Relaxed structures: Sr2LaFe3O9

One point defect at a time was put into Sr2LaFe3O9: Fe vacancy (site 1 of 2); Fe vacancy (site 2 of 2). The perfect cell has 45 atoms. Its lattice was held, and the atoms relaxed.

A neutral Fe vacancy (site 1 of 2) in Sr2LaFe3O9 (P-3m1), 45-atom cell, spin-polarized, relaxed in r2SCAN:
{"group": "R-3", "cell": {"a": 9.429, "c": 19.987}, "sites": [["Fe", "6c", 0, 0, 0.3323], ["Fe", "18f", 0.0005, 0.6657, 0.1105], ["La", "3b", 0, 0, 0.5], ["La", "6c", 0, 0, 0.1611], ["O", "9d", 0, 0.5, 0.5], ["O", "18f", 0.0008, 0.8371, 0.3901], ["O", "18f", 0.002, 0.8221, 0.0627], ["O", "18f", 0.0026, 0.1641, 0.2759], ["O", "18f", 0.0036, 0.5031, 0.1647], ["Sr", "18f", 0.0009, 0.6759, 0.9471]]}

A neutral Fe vacancy (site 1 of 2) in Sr2LaFe3O9 (P-3m1), 45-atom cell, spin-polarized, relaxed in PBEsol:
{"group": "R-3", "cell": {"a": 9.289, "c": 19.693}, "sites": [["Fe", "6c", 0, 0, 0.3321], ["Fe", "18f", 0.0002, 0.3347, 0.8896], ["La", "3b", 0, 0, 0.5], ["La", "6c", 0, 0, 0.1608], ["O", "9d", 0, 0.5, 0.5], ["O", "18f", 0.001, 0.8236, 0.062], ["O", "18f", 0.0013, 0.836, 0.3906], ["O", "18f", 0.002, 0.1665, 0.2753], ["O", "18f", 0.0032, 0.5002, 0.166], ["Sr", "18f", 0.0002, 0.6758, 0.9469]]}

A neutral Fe vacancy (site 1 of 2) in Sr2LaFe3O9 (P-3m1), 45-atom cell, spin-polarized, relaxed in r2SCAN+rVV10:
{"group": "R-3", "cell": {"a": 9.394, "c": 19.917}, "sites": [["Fe", "6c", 0, 0, 0.3323], ["Fe", "18f", 0.0005, 0.666, 0.1104], ["La", "3b", 0, 0, 0.5], ["La", "6c", 0, 0, 0.161], ["O", "9d", 0, 0.5, 0.5], ["O", "18f", 0.0009, 0.8369, 0.3901], ["O", "18f", 0.0018, 0.8227, 0.0623], ["O", "18f", 0.0026, 0.1643, 0.2759], ["O", "18f", 0.0033, 0.5029, 0.1649], ["Sr", "18f", 0.0008, 0.6759, 0.9471]]}

A neutral Fe vacancy (site 2 of 2) in Sr2LaFe3O9 (P-3m1), 45-atom cell, spin-polarized, relaxed in r2SCAN:
{"group": "R3", "cell": {"a": 9.429, "c": 19.987}, "sites": [["Fe", "3a", 0, 0, 0.278], ["Fe", "3a", 0, 0, 0.9435], ["Fe", "9b", 0.002, 0.3339, 0.8335], ["Fe", "9b", 0.0024, 0.669, 0.0558], ["La", "9b", 0.0148, 0.3474, 0.3314], ["O", "9b", 0.0003, 0.4972, 0.1095], ["O", "9b", 0.0006, 0.8184, 0.671], ["O", "9b", 0.002, 0.5012, 0.775], ["O", "9b", 0.0045, 0.1676, 0.8903], ["O", "9b", 0.1473, 0.4799, 0.2198], ["O", "9b", 0.1636, 0.3353, 0.7774], ["O", "9b", 0.1649, 0.1636, 0.3334], ["O", "9b", 0.1652, 0.1651, 0.9997], ["O", "9b", 0.1685, 0.4978, 0.8906], ["Sr", "3a", 0, 0, 0.1115], ["Sr", "3a", 0, 0, 0.4517], ["Sr", "3a", 0, 0, 0.7754], ["Sr", "9b", 0.0006, 0.6739, 0.5558]]}

A neutral Fe vacancy (site 2 of 2) in Sr2LaFe3O9 (P-3m1), 45-atom cell, spin-polarized, relaxed in PBEsol:
{"group": "R3", "cell": {"a": 9.289, "c": 19.693}, "sites": [["Fe", "3a", 0, 0, 0.6099], ["Fe", "3a", 0, 0, 0.9452], ["Fe", "9b", 0, 0.3351, 0.1672], ["Fe", "9b", 0.0029, 0.6686, 0.7224], ["La", "9b", 0.0002, 0.3184, 0.3317], ["O", "9b", 0.0002, 0.8205, 0.337], ["O", "9b", 0.0006, 0.8335, 0.6668], ["O", "9b", 0.002, 0.498, 0.4427], ["O", "9b", 0.0034, 0.1701, 0.5561], ["O", "9b", 0.1501, 0.4832, 0.8866], ["O", "9b", 0.1647, 0.334, 0.1095], ["O", "9b", 0.1663, 0.335, 0.4428], ["O", "9b", 0.1666, 0.6671, 0.6677], ["O", "9b", 0.1669, 0.4969, 0.557], ["Sr", "3a", 0, 0, 0.1184], ["Sr", "3a", 0, 0, 0.4416], ["Sr", "3a", 0, 0, 0.7782], ["Sr", "9b", 0.0073, 0.6668, 0.8891]]}

A neutral Fe vacancy (site 2 of 2) in Sr2LaFe3O9 (P-3m1), 45-atom cell, spin-polarized, relaxed in r2SCAN+rVV10:
{"group": "R3", "cell": {"a": 9.394, "c": 19.917}, "sites": [["Fe", "3a", 0, 0, 0.6101], ["Fe", "3a", 0, 0, 0.9447], ["Fe", "9b", 0.0016, 0.3339, 0.5003], ["Fe", "9b", 0.0021, 0.6687, 0.7224], ["La", "9b", 0.0146, 0.3473, 0.9981], ["O", "9b", 0.0002, 0.8348, 0.6664], ["O", "9b", 0.0002, 0.4974, 0.7763], ["O", "9b", 0.0006, 0.8192, 0.3374], ["O", "9b", 0.0019, 0.5009, 0.4417], ["O", "9b", 0.0042, 0.1676, 0.5568], ["O", "9b", 0.1484, 0.4811, 0.8866], ["O", "9b", 0.1638, 0.3352, 0.444], ["O", "9b", 0.1651, 0.1637, 0.0001], ["O", "9b", 0.1683, 0.4979, 0.5572], ["Sr", "3a", 0, 0, 0.1183], ["Sr", "3a", 0, 0, 0.442], ["Sr", "3a", 0, 0, 0.7782], ["Sr", "9b", 0.0006, 0.674, 0.2224]]}
